Relaxed structures: La5CS4

The outermost plane of La on both faces of a (110) film of La5CS4 was replaced by Y, Ce or Gd. The film has 20 atoms in its cell. They relaxed, at the in-plane lattice that an earlier step gave it.

A (110) film of La5CS4, about 13 Å thick ({210} on the underlying cubic axes), relaxed in PBEsol:
20
Lattice="5.7678 0 0 -2.8839 6.4242 0 0 0 24.5304" pbc="T T F"
S 2.884 1.435 6.522
La 0 1.245 6.807
S 0 3.868 7.725
La 2.884 3.995 7.989
C 0 0.041 8.879
La 2.884 0.012 9.041
La 0 2.423 10.312
S 2.884 2.557 10.393
La 2.884 5.221 11.517
S 0 5.105 11.579
La 2.884 1.204 13.013
S 0 1.319 12.952
S 2.884 3.867 14.138
La 0 4.002 14.218
La 2.884 6.412 15.489
C 0 6.384 15.652
La 2.884 2.429 16.542
S 0 2.556 16.806
La 0 5.179 17.724
S 2.884 4.99 18.009

A (110) film of La5CS4, about 13 Å thick ({210} on the underlying cubic axes), relaxed in r2SCAN:
20
Lattice="5.7678 0 0 -2.8839 6.4242 0 0 0 24.5304" pbc="T T F"
S 2.884 1.375 6.379
La 0 1.182 6.692
S 0 3.833 7.613
La 2.884 3.962 7.9
C 0 0.014 8.802
La 0 6.408 8.967
La 0 2.392 10.247
S 2.884 2.535 10.352
La 2.884 5.213 11.492
S 0 5.093 11.569
La 2.884 1.211 13.038
S 0 1.331 12.962
S 2.884 3.889 14.179
La 0 4.032 14.283
La 0 0.016 15.564
C 0 6.41 15.728
La 2.884 2.462 16.631
S 0 2.592 16.917
La 0 5.242 17.838
S 2.884 5.049 18.152

A (110) film of La5CS4, about 13 Å thick ({210} on the underlying cubic axes), with Y for the outermost La, relaxed in PBEsol:
20
Lattice="5.7678 0 0 -2.8839 6.4242 0 0 0 24.4872" pbc="T T F"
S 2.884 1.416 6.521
Y 0 1.29 6.973
S 0 3.827 7.701
La 2.884 3.982 7.945
C 0 0.037 8.872
La 2.884 0.003 9.008
La 0 2.428 10.317
S 2.884 2.554 10.366
S 0 5.115 11.55
La 2.884 5.223 11.487
S 0 1.309 12.937
La 2.884 1.201 13
S 2.884 3.87 14.122
La 0 3.996 14.171
La 2.884 6.422 15.479
C 0 6.387 15.615
La 2.884 2.442 16.543
S 0 2.598 16.786
Y 0 5.134 17.514
S 2.884 5.008 17.966

A (110) film of La5CS4, about 13 Å thick ({210} on the underlying cubic axes), with Y for the outermost La, relaxed in r2SCAN:
20
Lattice="5.7678 0 0 -2.8839 6.4242 0 0 0 24.4872" pbc="T T F"
S 2.884 1.356 6.387
Y 0 1.239 6.859
S 0 3.791 7.59
La 2.884 3.952 7.856
C 0 0.015 8.785
La 0 6.399 8.936
La 0 2.398 10.254
S 2.884 2.535 10.325
S 0 5.102 11.539
La 2.884 5.215 11.466
S 0 1.322 12.948
La 2.884 1.209 13.021
S 2.884 3.889 14.163
La 0 4.026 14.233
La 0 0.025 15.551
C 0 6.409 15.702
La 2.884 2.472 16.631
S 0 2.633 16.897
Y 0 5.185 17.628
S 2.884 5.068 18.1

A (110) film of La5CS4, about 13 Å thick ({210} on the underlying cubic axes), with Ce for the outermost La, spin-polarized, relaxed in PBEsol:
20
Lattice="5.7678 0 0 -2.8839 6.4242 0 0 0 24.4872" pbc="T T F"
S 2.884 1.427 6.519
Ce 0 1.256 6.857
S 0 3.852 7.707
La 2.884 3.987 7.949
C 0 0.085 8.81
La 2.884 0.014 9.015
La 0 2.431 10.294
S 2.884 2.561 10.37
La 2.884 5.211 11.51
S 0 5.108 11.557
S 0 1.316 12.93
La 2.884 1.214 12.977
S 2.884 3.863 14.117
La 0 3.993 14.194
La 2.884 6.41 15.472
C 0 6.339 15.677
La 2.884 2.437 16.538
S 0 2.572 16.781
Ce 0 5.168 17.63
S 2.884 4.997 17.968

A (110) film of La5CS4, about 13 Å thick ({210} on the underlying cubic axes), with Ce for the outermost La, spin-polarized, relaxed in r2SCAN:
20
Lattice="5.7678 0 0 -2.8839 6.4242 0 0 0 24.4872" pbc="T T F"
S 2.884 1.368 6.374
Ce 0 1.189 6.711
S 0 3.817 7.602
La 2.884 3.965 7.859
C 0 0.038 8.753
La 0 6.412 8.943
La 0 2.392 10.232
S 2.884 2.542 10.323
S 0 5.095 11.543
La 2.884 5.206 11.485
S 0 1.33 12.944
La 2.884 1.218 13.003
S 2.884 3.882 14.164
La 0 4.033 14.255
La 0 0.012 15.544
C 0 6.386 15.734
La 2.884 2.459 16.628
S 0 2.607 16.886
Ce 0 5.236 17.776
S 2.884 5.056 18.114

A (110) film of La5CS4, about 13 Å thick ({210} on the underlying cubic axes), with Gd for the outermost La, spin-polarized, relaxed in PBEsol:
20
Lattice="5.7678 0 0 -2.8839 6.4242 0 0 0 24.4872" pbc="T T F"
S 2.884 1.426 6.525
Gd 0 1.28 6.927
S 0 3.834 7.709
La 2.884 3.989 7.947
C 0 0.049 8.861
La 2.884 0.008 9.009
La 0 2.424 10.309
S 2.884 2.558 10.365
S 0 5.113 11.55
La 2.884 5.22 11.494
S 0 1.312 12.938
La 2.884 1.204 12.993
S 2.884 3.867 14.122
La 0 4.001 14.178
La 2.884 6.416 15.478
C 0 6.375 15.627
La 2.884 2.435 16.54
S 0 2.59 16.778
Gd 0 5.144 17.56
S 2.884 4.998 17.963

A (110) film of La5CS4, about 13 Å thick ({210} on the underlying cubic axes), with Gd for the outermost La, spin-polarized, relaxed in r2SCAN:
20
Lattice="5.7678 0 0 -2.8839 6.4242 0 0 0 24.4872" pbc="T T F"
S 2.884 1.36 6.388
Gd 0 1.227 6.818
S 0 3.797 7.6
La 2.884 3.955 7.855
C 0 0.025 8.777
La 0 6.403 8.936
La 0 2.393 10.249
S 2.884 2.538 10.322
S 0 5.099 11.539
La 2.884 5.212 11.472
S 0 1.325 12.948
La 2.884 1.213 13.015
S 2.884 3.887 14.165
La 0 4.031 14.239
La 0 0.021 15.551
C 0 6.399 15.71
La 2.884 2.469 16.633
S 0 2.627 16.887
Gd 0 5.197 17.669
S 2.884 5.065 18.099
